Relaxed structures: GaAlP2

Films of GaAlP2 with (100) faces were cut to different thicknesses. Each has the bulk's composition, and bare surfaces. Indices refer to the conventional cell of the ordered crystal (P-4m2). On the cubic axes of the simpler crystal in which Al and Ga aren't told apart, (100) is of the type {110}. The in-plane lattice was held at the bulk's, and all atoms relaxed.

GaAlP2 (P-4m2), relaxed in LDA (Quantum ESPRESSO):
{"group": "P-4m2", "cell": {"a": 3.828, "c": 10.816}, "sites": [["Al", "2g", 0, 0.5, 0.3742], ["Ga", "2g", 0, 0.5, 0.8758], ["P", "1b", 0.5, 0.5, 0], ["P", "1c", 0.5, 0.5, 0.5], ["P", "2e", 0, 0, 0.2488]]}

The (100) surface of GaAlP2 (P-4m2), 5.8 Å film, relaxed in LDA (Quantum ESPRESSO):
12
Lattice="3.8282 0 0 0 10.8181 0 0 0 16.8336" pbc="T T F"
P 1.914 0.019 6.3
P 1.914 5.413 6.312
Al 0 4.253 6.853
Ga 0 9.672 6.853
Ga 1.914 1.114 8.417
P 0 2.501 8.417
Al 1.914 6.534 8.417
P 0 7.933 8.417
Al 0 4.253 9.98
Ga 0 9.672 9.98
P 1.914 0.019 10.533
P 1.914 5.413 10.521

The (100) surface of GaAlP2 (P-4m2), 9.6 Å film, relaxed in LDA (Quantum ESPRESSO):
20
Lattice="3.8282 0 0 0 10.8181 0 0 0 20.6671" pbc="T T F"
P 1.914 0.059 6.32
P 1.914 5.456 6.308
Al 0 4.344 6.93
Ga 0 9.754 6.937
Al 1.914 6.635 8.339
Ga 1.914 1.222 8.365
P 0 2.574 8.419
P 0 7.996 8.425
Al 0 3.953 10.334
P 1.914 5.338 10.334
Ga 0 9.371 10.334
P 1.914 10.738 10.334
P 0 2.574 12.248
P 0 7.996 12.242
Ga 1.914 1.222 12.302
Al 1.914 6.635 12.328
Al 0 4.344 13.737
Ga 0 9.754 13.73
P 1.914 0.059 14.347
P 1.914 5.456 14.359

The (100) surface of GaAlP2 (P-4m2), 13.4 Å film, relaxed in LDA (Quantum ESPRESSO):
28
Lattice="3.8282 0 0 0 10.8181 0 0 0 24.5007" pbc="T T F"
P 1.914 0.083 6.323
P 1.914 5.48 6.304
Al 0 4.37 6.932
Ga 0 9.781 6.945
Al 1.914 6.67 8.326
Ga 1.914 1.256 8.361
P 0 2.606 8.43
P 0 8.028 8.439
P 1.914 5.355 10.309
P 1.914 10.758 10.322
Al 0 3.983 10.351
Ga 0 9.405 10.355
Ga 1.914 1.264 12.25
P 0 2.615 12.25
Al 1.914 6.685 12.25
P 0 8.045 12.25
Ga 0 9.405 14.146
Al 0 3.983 14.15
P 1.914 5.355 14.192
P 1.914 10.758 14.179
Ga 1.914 1.256 16.139
P 0 2.606 16.071
P 0 8.028 16.062
Al 1.914 6.67 16.175
Al 0 4.37 17.569
Ga 0 9.781 17.556
P 1.914 0.083 18.177
P 1.914 5.48 18.197

The (100) surface of GaAlP2 (P-4m2), 17.3 Å film, relaxed in LDA (Quantum ESPRESSO):
36
Lattice="3.8282 0 0 0 10.8181 0 0 0 28.3342" pbc="T T F"
P 1.914 0.098 6.324
P 1.914 5.495 6.303
Al 0 4.386 6.934
Ga 0 9.796 6.947
Al 1.914 6.687 8.323
Ga 1.914 1.271 8.361
P 0 2.621 8.433
P 0 8.044 8.442
P 1.914 5.369 10.305
P 1.914 10.773 10.322
Al 0 3.997 10.355
Ga 0 9.419 10.362
Ga 1.914 1.285 12.246
Al 1.914 6.707 12.239
P 0 2.634 12.259
P 0 8.066 12.262
Al 0 3.997 14.167
P 1.914 5.358 14.167
Ga 0 9.423 14.167
P 1.914 10.765 14.167
Ga 1.914 1.285 16.088
P 0 2.634 16.075
Al 1.914 6.707 16.096
P 0 8.066 16.072
Al 0 3.997 17.98
P 1.914 5.369 18.029
Ga 0 9.419 17.973
P 1.914 10.773 18.012
P 0 2.621 19.902
P 0 8.044 19.892
Ga 1.914 1.271 19.973
Al 1.914 6.687 20.011
Al 0 4.386 21.4
Ga 0 9.796 21.387
P 1.914 0.098 22.011
P 1.914 5.495 22.031
